Computed properties of Sc3Ru2In3 (P-62m)

Sc3Ru2In3 was built from Zr3Ru2In3 (P-62m) by replacing Zr by Sc.

Method
Structure relaxed by r2SCAN in a DFT program. Relaxed separately: the hybrid HSE06 and PBEsol.

Computing times, on virtual CPUs of a shared AMD EPYC server
Method | k-points | One run
r2SCAN | 6×6×12 | 73 s on 1 CPU
PBEsol | 6×6×12 | 50 s on 1 CPU
r2SCAN+D3(BJ)+SOC | 6×6×12 | 1.7 min on 2 CPUs
HSE06 | 5×5×10 | 63 s on 6 CPUs
PBEsol+DMFT (w2dynamics) | 12×6×6 | not given
One run is the wall time to compute the 8-atom cell from scratch, at fixed geometry with those k-points, plus any analysis of its bands, orbitals and charges, which differs between methods. DMFT's k-points and times are for primitive cells, which can have fewer atoms, and one run covers its bands and all the iterations of its loop.

The resistivity is only the part that phonons cause in a perfect, ordered crystal, by the Boltzmann equation with harmonic phonons and no thermal expansion. In tests, half of 74 compounds measured 1.1 to 2 times r2SCAN's value, or 1.2 to 2.1 times PBEsol's, in part from their defects. A quarter measured more, carbides often several times as much, and a few about a third less than was computed. The mean over directions is the inverse of the mean conductivity, and is near a polycrystal's value. HSE06 tends to make a metal's bands too wide and its moments too large, so a GGA is often nearer to measurement. The density of states is a broadened average over interpolated bands, and can be 20% or more from the value at the Fermi level itself.

Structure
Hexagonal, P-62m (No. 189), with a = 7.454 Å, c = 3.274 Å
Sc 3f (0, 0.4192, 0)
Ru 2d (1/3, 2/3, 1/2)
In 3g (0, 0.7600, 1/2)

Properties
Property | Method and value
Formation energy (eV/atom) | r2SCAN gives −0.491, HSE06 gives −0.518, PBEsol gives −0.426
Volume per atom (Å³) | r2SCAN gives 19.69, HSE06 gives 19.68, PBEsol gives 19.18
Resistivity from phonons at 300 K (mean over directions), in μΩ cm | r2SCAN gives 45.0, PBEsol gives 40.1
Bulk modulus (GPa) | PBEsol gives 103
Density of states at E_F (states/eV per atom) | r2SCAN gives 0.65, HSE06 gives 0.58, PBEsol gives 0.70
Shear modulus (GPa) | PBEsol gives 45

It has no band gap in r2SCAN, and the states at the Fermi level are mainly Sc d and Ru d. It has none in HSE06 either. Dynamical mean-field theory (PBEsol+DMFT in w2dynamics; U = 4.7 eV and J = 0.62 eV on Ru d) describes the paramagnet at 600 K. Such results depend on U and J. The paramagnet is a Fermi liquid. It has a mass enhancement of 1.1 and no large unscreened d moment.

Stability
At 0 K, r2SCAN finds no imaginary vibration in a supercell of 128 atoms.